Relaxed structures: NbWMo2S8

In NbWMo2S8, every W atom was replaced by V, Sn or Re. Each began in the structure of NbWMo2S8, and the atoms and the lattice relaxed within its symmetry.

NbVMo2S8 (P-6m2), spin-polarized, relaxed in rVV10 (VASP):
{"group": "P-6m2", "cell": {"a": 3.256, "c": 24.485}, "sites": [["Mo", "2h", "1/3", "2/3", 0.2525], ["Nb", "1e", "2/3", "1/3", 0], ["S", "2h", "1/3", "2/3", 0.0659], ["S", "2h", "1/3", "2/3", 0.4395], ["S", "2i", "2/3", "1/3", 0.1886], ["S", "2i", "2/3", "1/3", 0.3162], ["V", "1f", "2/3", "1/3", 0.5]]}

NbSnMo2S8 (P-6m2), relaxed in rVV10 (VASP):
{"group": "P-6m2", "cell": {"a": 3.366, "c": 24.457}, "sites": [["Mo", "2h", "1/3", "2/3", 0.2495], ["Nb", "1e", "2/3", "1/3", 0], ["S", "2h", "1/3", "2/3", 0.0644], ["S", "2h", "1/3", "2/3", 0.4316], ["S", "2i", "2/3", "1/3", 0.1869], ["S", "2i", "2/3", "1/3", 0.3121], ["Sn", "1f", "2/3", "1/3", 0.5]]}

NbReMo2S8 (P-6m2), unstable to distortion according to a learned potential, relaxed in rVV10 (VASP):
{"group": "P-6m2", "cell": {"a": 3.278, "c": 24.39}, "sites": [["Mo", "2h", "1/3", "2/3", 0.2521], ["Nb", "1e", "2/3", "1/3", 0], ["Re", "1f", "2/3", "1/3", 0.5], ["S", "2h", "1/3", "2/3", 0.0658], ["S", "2h", "1/3", "2/3", 0.4383], ["S", "2i", "2/3", "1/3", 0.188], ["S", "2i", "2/3", "1/3", 0.3159]]}
